Y4TaSbNb2O16 (C2)

Y4TaSbNb2O16 was built from Y2TaNbO8 (C2; itself made from YNbO4 by substitution) by replacing 50% of the Ta by Sb in an ordered pattern.

PBEsol: plane-wave DFT (VASP), gave the structure
HSE06@PBE: hybrid DFT (GPAW), at the PBEsol geometry
SevenNet-0: machine-learned potential, relaxed for itself

Computing times, on virtual CPUs of a shared server
Method | k-points | One run
PBEsol (VASP) | 4×4×3 | not given
r2SCAN (VASP) | 4×4×3 | not given
HSE06@PBE (GPAW) | 2×2×2 | 4.4 min on 8 CPUs
SevenNet-0 | n/a | under 1 s on 1 CPU
One run is the wall time to compute the 24-atom cell from scratch, at fixed geometry with those k-points, plus any analysis of its bands, orbitals and charges, which differs between methods.

In PBEsol, the conduction edge lies off the points of symmetry and was only roughly located, which at times puts the electron mass 10% or more off.

The crystal is monoclinic, C2 (No. 5), with a = 7.670 Å, b = 10.894 Å, c = 6.968 Å, β = 92.9°. Its sites are O 4c (0.021, 0.0301, 0.752), 4c (0.019, 0.5304, 0.260), 4c (0.262, 0.4672, 0.514), 4c (0.267, 0.9701, 0.013), 4c (0.205, 0.7111, 0.045), 4c (0.204, 0.2093, 0.547), 4c (0.043, 0.2883, 0.202), 4c (0.457, 0.2869, 0.293); Y 2b (0, 0.3667, 1/2), 2a (0, 0.8693, 0), 4c (0.252, 0.1327, 0.252); Nb 4c (0.246, 0.6047, 0.249); Sb 2b (0, 0.9032, 1/2); Ta 2a (0, 0.3994, 0).

At 0 K, SevenNet-0 finds no imaginary vibration at the zone centre.

Band gap (eV): PBEsol gives 3.26, HSE06@PBE gives 5.18
Formation energy (eV/atom): PBEsol gives −3.114, SevenNet-0 gives −2.985
Volume per atom (Å³): PBEsol gives 12.11, SevenNet-0 gives 12.72
Bulk modulus (GPa): SevenNet-0 gives 138
Harmonic-mean electron mass (m_e): PBEsol gives 2.788

In PBEsol the gap is indirect; the valence edge is mainly O p; the conduction edge is mainly Nb d and O p.